Relaxed structures: SrRuO3

In SrRuO3, every O atom was replaced by S or Se. Each began in the structure of SrRuO3, and the atoms and the lattice relaxed within its symmetry.

SrRuO3 (Pnma), spin-polarized, relaxed in PBEsol:
{"group": "Pnma", "cell": {"a": 5.512, "b": 7.815, "c": 5.533}, "sites": [["O", "4c", 0.0059, 0.25, 0.0588], ["O", "8d", 0.2173, 0.0303, 0.7173], ["Ru", "4a", 0, 0, 0], ["Sr", "4c", 0.0271, 0.75, 0.496]]}

SrRuO3 (Pnma), spin-polarized, relaxed in r2SCAN:
{"group": "Pnma", "cell": {"a": 5.537, "b": 7.867, "c": 5.571}, "sites": [["O", "4c", 0.0042, 0.25, 0.0553], ["O", "8d", 0.22, 0.0285, 0.7203], ["Ru", "4a", 0, 0, 0], ["Sr", "4c", 0.0228, 0.75, 0.497]]}

SrRuO3 (Pnma), spin-polarized, relaxed in HSE06:
{"group": "Pnma", "cell": {"a": 5.539, "b": 7.854, "c": 5.531}, "sites": [["O", "4c", 0.0092, 0.25, 0.0605], ["O", "8d", 0.2237, 0.0277, 0.7184], ["Ru", "4a", 0, 0, 0], ["Sr", "4c", 0.0208, 0.75, 0.4946]]}

SrRuS3 (Pnma), spin-polarized, unstable to distortion according to a learned potential, relaxed in r2SCAN (doubtful):
{"group": "Pnma", "cell": {"a": 6.802, "b": 9.354, "c": 6.371}, "sites": [["Ru", "4a", 0, 0, 0], ["S", "4c", 0.002, 0.75, 0.9085], ["S", "8d", 0.1929, 0.0398, 0.6834], ["Sr", "4c", 0.0902, 0.75, 0.462]]}

SrRuS3 (Pnma), spin-polarized, unstable to distortion according to a learned potential, relaxed in HSE06 (doubtful):
{"group": "Pnma", "cell": {"a": 6.783, "b": 9.236, "c": 6.396}, "sites": [["Ru", "4a", 0, 0, 0], ["S", "4c", 0.008, 0.75, 0.9133], ["S", "8d", 0.1915, 0.0414, 0.6854], ["Sr", "4c", 0.0896, 0.75, 0.4676]]}

SrRuSe3 (Pnma), unstable to distortion according to a learned potential, relaxed in r2SCAN:
{"group": "Pnma", "cell": {"a": 7.02, "b": 10.05, "c": 6.367}, "sites": [["Ru", "4a", 0, 0, 0], ["Se", "4c", 0.0089, 0.75, 0.8923], ["Se", "8d", 0.176, 0.0386, 0.6577], ["Sr", "4c", 0.1143, 0.75, 0.4324]]}
